Relaxed structures: Sr2HfTiO6

Biaxial strain was applied to Sr2HfTiO6 in the (001) plane. Positive strain is tensile. Indices refer to the conventional cell of the ordered crystal (Amm2). On the cubic axes of the simpler crystal in which Ti and Hf aren't told apart, (001) is of the type {110}. The atoms and the rest of the lattice relaxed, so that the only stress is the imposed one.

Sr2HfTiO6 (Amm2), -3% biaxial strain in the (001) plane, relaxed in PBE (VASP):
{"group": "Amm2", "cell": {"a": 7.761, "b": 5.592, "c": 5.958}, "sites": [["Hf", "2b", 0.5, 0, 0.4967], ["O", "4c", 0.2393, 0, 0.4699], ["O", "4d", 0, 0.2461, 0.7357], ["O", "4e", 0.5, 0.2466, 0.2365], ["Sr", "4c", 0.2406, 0, 0.0244], ["Ti", "2a", 0, 0, 0.53]]}

Sr2HfTiO6 (Amm2), -3% biaxial strain in the (001) plane, other dimensions held, relaxed in PBE (VASP):
{"group": "Amm2", "cell": {"a": 7.761, "b": 5.592, "c": 5.819}, "sites": [["Hf", "2b", 0.5, 0, 0.4965], ["O", "4c", 0.2396, 0, 0.4734], ["O", "4d", 0, 0.2462, 0.7395], ["O", "4e", 0.5, 0.2477, 0.2393], ["Sr", "4c", 0.2403, 0, 0.0165], ["Ti", "2a", 0, 0, 0.5257]]}
